SnWMoS6 (Cm)

The starting structure is that of WS2 (R3m), with 1/3 of the W replaced by Sn and 1/3 of the W replaced by Mo in one ordered arrangement.

Method
r2SCAN+D3(BJ): meta-GGA DFT (VASP), gave the structure
HSE06+D3(BJ): hybrid DFT (VASP), at the r2SCAN+D3(BJ) geometry
rev-vdW-DF2: plane-wave DFT (VASP), relaxed for itself
LDA: plane-wave DFT (GPAW), at the r2SCAN+D3(BJ) geometry

Computing times, on virtual CPUs of a shared Intel Xeon server
Method | k-points | One run
r2SCAN+D3(BJ) (VASP) | 9×5×9 | not given
r2SCAN+D3(BJ) (GPAW) | 9×5×9 | 12 min on 8 CPUs
rev-vdW-DF2 (VASP) | 9×5×9 | not given
LDA (GPAW) | 9×5×9 | 8.7 min on 4 CPUs
r2SCAN+rVV10 (VASP) | 9×5×9 | not given
HSE06+D3(BJ) (VASP) | 5×3×5 | not given
One run is the wall time to compute the 9-atom cell from scratch, at fixed geometry with those k-points, plus any analysis of its bands, orbitals and charges, which differs between methods.

Spin-orbit coupling is left out of the properties listed below, though the crystal holds W. The formation energy's elemental references include the S8 molecule.

Structure
The crystal is monoclinic (Cm). Its primitive cell in POSCAR format:
SnWMoS6
1.0
0 3.2923 0
-2.7376 0 6.6384
7.8903 -1.6461 0.4614
S Mo Sn W
6 1 1 1
Direct
0.6251 0.986 0.2502
0.5122 0.2735 0.0244
0.9306 0.6164 0.8613
0.825 0.8998 0.65
0.2785 0.2969 0.5571
0.1641 0.5874 0.3281
0.6773 0.3516 0.3545
0.0051 0.0006 0.0102
0.3195 0.6443 0.6389

Sn has 6 S at 2.53 to 2.70 Å; Mo has 6 S at 2.42 to 2.48 Å; W has 6 S at 2.35 to 2.46 Å.

Properties
Property | r2SCAN+D3(BJ) | HSE06+D3(BJ) | rev-vdW-DF2 | LDA
Band gap (eV) | 0.54 | 0.93 | 0.27 | 0.30
Formation energy (eV/atom) | −0.637 | n/a | −0.629 | n/a
Volume per atom (Å³) | 19.62 | n/a | 19.65 | n/a

In r2SCAN+D3(BJ) the gap is indirect; the valence edge is mainly W d, Mo d and S p.